Relaxed structures: U3Si2C2

One point defect at a time was put into U3Si2C2: U vacancy (18-fold site); H interstitial; B interstitial. The perfect cell has 35 atoms. In each cell the atoms and the lattice relaxed.

A neutral U vacancy (18-fold site) in U3Si2C2 (I4/mmm), 35-atom cell, spin-polarized, relaxed in PBEsol (doubtful: the result may have an error that comes from the set-up or the analysis):
{"group": "I4", "cell": {"a": 7.957, "c": 16.84}, "sites": [["C", "2a", 0, 0, 0.2883], ["C", "2a", 0, 0, 0.9024], ["C", "8c", 0.1039, 0.3057, 0.7977], ["C", "8c", 0.1072, 0.3228, 0.4043], ["Si", "2a", 0, 0, 0.0143], ["Si", "2a", 0, 0, 0.1766], ["Si", "8c", 0.096, 0.295, 0.5142], ["Si", "8c", 0.0996, 0.3076, 0.6854], ["U", "2a", 0, 0, 0.6168], ["U", "2a", 0, 0, 0.7694], ["U", "8c", 0.0999, 0.2941, 0.2766], ["U", "8c", 0.1084, 0.3007, 0.9297], ["U", "8c", 0.1112, 0.3018, 0.093]]}

A neutral H interstitial in U3Si2C2 (I4/mmm), 35-atom cell, spin-polarized, relaxed in PBEsol:
36
Lattice="3.6148 7.2212 -0.0001 -7.2299 3.6108 0 1.8077 -5.4159 8.2614" pbc="T T T"
H -1.808 3.56 1.327
Si -1.805 1.67 1.358
Si -5.422 5.366 1.359
Si 1.806 5.371 1.36
Si -1.81 5.451 1.358
Si -1.806 8.972 1.36
U 0.009 -0.055 2.833
U -3.623 3.562 2.84
U 0.008 3.56 2.84
U -3.624 7.176 2.833
U 0 7.171 2.837
C -1.806 1.748 3.239
C -5.418 1.755 3.242
C 1.807 1.755 3.242
C -1.809 5.373 3.239
C 1.803 5.366 3.242
C -0.001 -0.05 5.023
C -3.615 -0.05 5.025
C -3.613 3.561 5.026
C -0.002 3.56 5.026
C 3.616 3.561 5.022
U -1.806 -1.856 5.442
U 1.806 -1.855 5.442
U -1.808 1.754 5.438
U 1.807 1.755 5.443
U -1.807 5.367 5.438
Si 0.003 -3.663 6.901
Si -3.615 -0.05 6.902
Si -0.003 -0.048 6.901
Si 3.617 -0.046 6.902
Si -0.002 3.557 6.902
U -1.807 -1.857 8.241
U 1.807 -1.853 8.241
U 1.808 1.755 8.242
U -1.818 1.758 8.259
U -1.797 5.363 8.259

A neutral B interstitial in U3Si2C2 (I4/mmm), 35-atom cell, spin-polarized, relaxed in PBEsol:
36
Lattice="3.5056 7.2257 -0.0807 -7.0042 3.6099 0.1749 1.5405 -5.4112 8.6527" pbc="T T T"
U -3.533 3.693 0.214
U -0.183 3.384 0.388
U -0.207 7.459 0.409
Si 1.649 5.451 1.394
Si -1.825 5.479 1.537
Si -1.975 9.158 1.538
Si -5.3 5.356 1.6
Si -1.808 1.715 1.655
U -3.526 3.601 3.004
U -0.039 3.586 2.956
U -0.093 7.251 2.976
U -0.059 0.012 3.113
U -3.58 7.24 3.134
C 1.747 1.757 3.312
C 1.737 5.446 3.307
C -1.824 5.449 3.424
C -1.77 1.754 3.512
C -5.396 1.87 3.5
C -3.443 3.585 5.168
C 0.033 3.597 5.22
C 3.423 3.698 5.191
C -3.58 -0.002 5.328
C 0.033 -0.02 5.374
U 1.803 1.774 5.541
U -1.793 -1.774 5.623
U 1.777 -1.769 5.551
U -1.736 1.768 5.728
U -1.775 5.435 5.662
B -3.16 3.595 6.642
Si 0.001 3.626 7.096
Si -0.163 -3.585 7.177
Si -3.668 -0.005 7.24
Si -0.04 -0.007 7.299
Si 2.43 0.025 7.74
U -2.082 1.959 8.332
U -2.045 5.247 8.262
